Relaxed structures: InAlSSe

In InAlSSe, every In atom was replaced by Ag, Au or Tl. Each began in the structure of InAlSSe, and the atoms and the lattice relaxed within its symmetry.

InAlSSe (Pm), relaxed in r2SCAN+D3(BJ) (our DFT code):
{"group": "Pm", "cell": {"a": 6.606, "b": 3.794, "c": 8.497, "beta": 105.74}, "sites": [["Al", "1a", 0.1005, 0, 0.3229], ["Al", "1a", 0.9895, 0, 0.0019], ["In", "1b", 0.5038, 0.5, 0.9953], ["In", "1b", 0.6189, 0.5, 0.3304], ["S", "1a", 0.6365, 0, 0.8554], ["S", "1b", 0.1043, 0.5, 0.8856], ["Se", "1a", 0.8548, 0, 0.4907], ["Se", "1b", 0.3071, 0.5, 0.464]]}

InAlSSe (Pm), relaxed in vdW-DF2 (VASP):
{"group": "Pm", "cell": {"a": 6.922, "b": 3.955, "c": 8.675, "beta": 106.17}, "sites": [["Al", "1a", 0.1005, 0, 0.3199], ["Al", "1a", 0.9899, 0, 0.0018], ["In", "1b", 0.5022, 0.5, 0.9928], ["In", "1b", 0.6176, 0.5, 0.3343], ["S", "1a", 0.6428, 0, 0.8575], ["S", "1b", 0.1012, 0.5, 0.889], ["Se", "1a", 0.8587, 0, 0.4888], ["Se", "1b", 0.3025, 0.5, 0.4622]]}

InAlSSe (Pm), relaxed in HSE06+D3(BJ) (our DFT code):
{"group": "Pm", "cell": {"a": 6.536, "b": 3.76, "c": 8.289, "beta": 105.99}, "sites": [["Al", "1a", 0.1009, 0, 0.3254], ["Al", "1a", 0.9881, 0, 0.9991], ["In", "1b", 0.503, 0.5, 0.9916], ["In", "1b", 0.6205, 0.5, 0.3335], ["S", "1a", 0.6335, 0, 0.8477], ["S", "1b", 0.1025, 0.5, 0.8797], ["Se", "1a", 0.8577, 0, 0.4985], ["Se", "1b", 0.3093, 0.5, 0.4707]]}

InAlSSe (Pm), relaxed in vdW-DF-cx (SIESTA):
{"group": "Pm", "cell": {"a": 6.638, "b": 3.814, "c": 8.51, "beta": 105.63}, "sites": [["Al", "1a", 0.0996, 0, 0.3234], ["Al", "1a", 0.9901, 0, 0.002], ["In", "1b", 0.5047, 0.5, 0.9947], ["In", "1b", 0.6187, 0.5, 0.3309], ["S", "1a", 0.636, 0, 0.8497], ["S", "1b", 0.1034, 0.5, 0.8797], ["Se", "1a", 0.855, 0, 0.4964], ["Se", "1b", 0.3079, 0.5, 0.4695]]}

AgAlSSe (Pm), relaxed in rVV10 (our DFT code):
{"group": "Pm", "cell": {"a": 6.997, "b": 3.786, "c": 7.066, "beta": 95.84}, "sites": [["Ag", "1b", 0.3717, 0.5, 0.8194], ["Ag", "1b", 0.7344, 0.5, 0.2381], ["Al", "1a", 0.2063, 0, 0.5137], ["Al", "1a", 0.8852, 0, 0.8645], ["S", "1a", 0.5993, 0, 0.9817], ["S", "1b", 0.0541, 0.5, 0.9771], ["Se", "1a", 0.8735, 0, 0.515], ["Se", "1b", 0.391, 0.5, 0.4367]]}

AgAlSSe (Pm), relaxed in HSE06+D3(BJ) (our DFT code):
{"group": "Pm", "cell": {"a": 6.815, "b": 3.705, "c": 6.849, "beta": 94.95}, "sites": [["Ag", "1b", 0.3737, 0.5, 0.819], ["Ag", "1b", 0.7446, 0.5, 0.236], ["Al", "1a", 0.2061, 0, 0.5113], ["Al", "1a", 0.8823, 0, 0.8661], ["S", "1a", 0.5914, 0, 0.9832], ["S", "1b", 0.0529, 0.5, 0.9792], ["Se", "1a", 0.8718, 0, 0.5159], ["Se", "1b", 0.3927, 0.5, 0.4354]]}

AgAlSSe (Pm), relaxed in vdW-DF-cx (SIESTA):
{"group": "Pm", "cell": {"a": 6.864, "b": 3.755, "c": 6.939, "beta": 95.5}, "sites": [["Ag", "1b", 0.3684, 0.5, 0.8189], ["Ag", "1b", 0.7509, 0.5, 0.2315], ["Al", "1a", 0.2176, 0, 0.5309], ["Al", "1a", 0.874, 0, 0.8593], ["S", "1a", 0.5838, 0, 0.9857], ["S", "1b", 0.047, 0.5, 0.9794], ["Se", "1a", 0.8747, 0, 0.5088], ["Se", "1b", 0.3991, 0.5, 0.4317]]}

AuAlSSe (Pm), relaxed in rVV10 (our DFT code):
{"group": "Pm", "cell": {"a": 6.512, "b": 3.718, "c": 8.529, "beta": 111.52}, "sites": [["Al", "1a", 0.8368, 0, 0.6198], ["Al", "1a", 0.9582, 0, 0.9454], ["Au", "1b", 0.4863, 0.5, 0.7655], ["Au", "1b", 0.4887, 0.5, 0.252], ["S", "1a", 0.5954, 0, 0.9675], ["S", "1b", 0.1025, 0.5, 0.1095], ["Se", "1a", 0.418, 0, 0.548], ["Se", "1b", 0.8834, 0.5, 0.4462]]}

AuAlSSe (Pm), relaxed in HSE06+D3(BJ) (our DFT code):
{"group": "Pm", "cell": {"a": 6.241, "b": 3.615, "c": 8.359, "beta": 110.17}, "sites": [["Al", "1a", 0.8377, 0, 0.6171], ["Al", "1a", 0.9616, 0, 0.9427], ["Au", "1b", 0.4845, 0.5, 0.7684], ["Au", "1b", 0.4912, 0.5, 0.2532], ["S", "1a", 0.5898, 0, 0.9658], ["S", "1b", 0.1031, 0.5, 0.1077], ["Se", "1a", 0.4152, 0, 0.5552], ["Se", "1b", 0.8861, 0.5, 0.4436]]}

AuAlSSe (Pm), relaxed in vdW-DF-cx (SIESTA):
{"group": "Pm", "cell": {"a": 6.405, "b": 3.666, "c": 8.304, "beta": 111.18}, "sites": [["Al", "1a", 0.8326, 0, 0.6169], ["Al", "1a", 0.9514, 0, 0.9487], ["Au", "1b", 0.4885, 0.5, 0.766], ["Au", "1b", 0.496, 0.5, 0.2462], ["S", "1a", 0.5855, 0, 0.9747], ["S", "1b", 0.1038, 0.5, 0.1186], ["Se", "1a", 0.4147, 0, 0.5378], ["Se", "1b", 0.8967, 0.5, 0.4449]]}

TlAlSSe (Pm), relaxed in rVV10 (our DFT code):
{"group": "Pm", "cell": {"a": 6.938, "b": 3.917, "c": 8.429, "beta": 107.05}, "sites": [["Al", "1a", 0.0972, 0, 0.3205], ["Al", "1a", 0.9834, 0, 0.9934], ["S", "1a", 0.6437, 0, 0.838], ["S", "1b", 0.093, 0.5, 0.8826], ["Se", "1a", 0.8763, 0, 0.5054], ["Se", "1b", 0.2968, 0.5, 0.47], ["Tl", "1b", 0.5053, 0.5, 0.9898], ["Tl", "1b", 0.6196, 0.5, 0.3465]]}

TlAlSSe (Pm), relaxed in vdW-DF2 (VASP):
{"group": "Pm", "cell": {"a": 7.263, "b": 4.017, "c": 8.619, "beta": 107.65}, "sites": [["Al", "1a", 0.0954, 0, 0.3167], ["Al", "1a", 0.9816, 0, 0.9933], ["S", "1a", 0.654, 0, 0.8424], ["S", "1b", 0.0895, 0.5, 0.892], ["Se", "1a", 0.8824, 0, 0.4995], ["Se", "1b", 0.29, 0.5, 0.4628], ["Tl", "1b", 0.504, 0.5, 0.987], ["Tl", "1b", 0.6184, 0.5, 0.3525]]}

TlAlSSe (Pm), relaxed in HSE06+D3(BJ) (our DFT code):
{"group": "Pm", "cell": {"a": 6.646, "b": 3.801, "c": 8.288, "beta": 106.65}, "sites": [["Al", "1a", 0.0977, 0, 0.3232], ["Al", "1a", 0.9844, 0, 0.9954], ["S", "1a", 0.6361, 0, 0.8395], ["S", "1b", 0.0973, 0.5, 0.8813], ["Se", "1a", 0.8695, 0, 0.5048], ["Se", "1b", 0.3023, 0.5, 0.4698], ["Tl", "1b", 0.507, 0.5, 0.9928], ["Tl", "1b", 0.6211, 0.5, 0.3395]]}

TlAlSSe (Pm), relaxed in vdW-DF-cx (SIESTA):
{"group": "Pm", "cell": {"a": 6.806, "b": 3.867, "c": 8.493, "beta": 106.53}, "sites": [["Al", "1a", 0.096, 0, 0.3221], ["Al", "1a", 0.9846, 0, 0.9981], ["S", "1a", 0.6407, 0, 0.8387], ["S", "1b", 0.0954, 0.5, 0.8818], ["Se", "1a", 0.8711, 0, 0.5058], ["Se", "1b", 0.3003, 0.5, 0.4689], ["Tl", "1b", 0.5067, 0.5, 0.9919], ["Tl", "1b", 0.6205, 0.5, 0.3389]]}

AuAlSSe (Pm), held on the lattice of InAlSSe, relaxed in r2SCAN+D3(BJ) (our DFT code):
{"group": "Pm", "cell": {"a": 6.606, "b": 3.795, "c": 8.494, "beta": 105.74}, "sites": [["Al", "1a", 0.1085, 0, 0.3123], ["Al", "1a", 0.9944, 0, 0.999], ["Au", "1b", 0.465, 0.5, 0.9116], ["Au", "1b", 0.6404, 0.5, 0.4185], ["S", "1a", 0.6463, 0, 0.8639], ["S", "1b", 0.096, 0.5, 0.888], ["Se", "1a", 0.8751, 0, 0.4886], ["Se", "1b", 0.2897, 0.5, 0.4643]]}

AuAlSSe (Pm), held on the lattice of InAlSSe, relaxed in rVV10 (our DFT code):
{"group": "Pm", "cell": {"a": 6.737, "b": 3.866, "c": 8.452, "beta": 106.14}, "sites": [["Al", "1a", 0.1109, 0, 0.3149], ["Al", "1a", 0.9952, 0, 0.9977], ["Au", "1b", 0.4696, 0.5, 0.9225], ["Au", "1b", 0.6326, 0.5, 0.401], ["S", "1a", 0.6477, 0, 0.8661], ["S", "1b", 0.0968, 0.5, 0.8866], ["Se", "1a", 0.8697, 0, 0.4869], ["Se", "1b", 0.2928, 0.5, 0.4704]]}

AuAlSSe (Pm), held on the lattice of InAlSSe, relaxed in HSE06+D3(BJ) (our DFT code):
{"group": "Pm", "cell": {"a": 6.536, "b": 3.76, "c": 8.289, "beta": 105.99}, "sites": [["Al", "1a", 0.0055, 0, 0.9992], ["Al", "1a", 0.1175, 0, 0.3155], ["Au", "1b", 0.4683, 0.5, 0.9175], ["Au", "1b", 0.6267, 0.5, 0.4072], ["S", "1a", 0.6514, 0, 0.8685], ["S", "1b", 0.0925, 0.5, 0.8762], ["Se", "1a", 0.8652, 0, 0.4814], ["Se", "1b", 0.2883, 0.5, 0.4808]]}

AuAlSSe (Pm), held on the lattice of InAlSSe, relaxed in vdW-DF-cx (SIESTA):
{"group": "Pm", "cell": {"a": 6.638, "b": 3.815, "c": 8.508, "beta": 105.64}, "sites": [["Al", "1a", 0.1062, 0, 0.315], ["Al", "1a", 0.994, 0, 0.9992], ["Au", "1b", 0.468, 0.5, 0.9133], ["Au", "1b", 0.6352, 0.5, 0.4088], ["S", "1a", 0.6466, 0, 0.8541], ["S", "1b", 0.0966, 0.5, 0.8832], ["Se", "1a", 0.8784, 0, 0.5002], ["Se", "1b", 0.2903, 0.5, 0.4724]]}
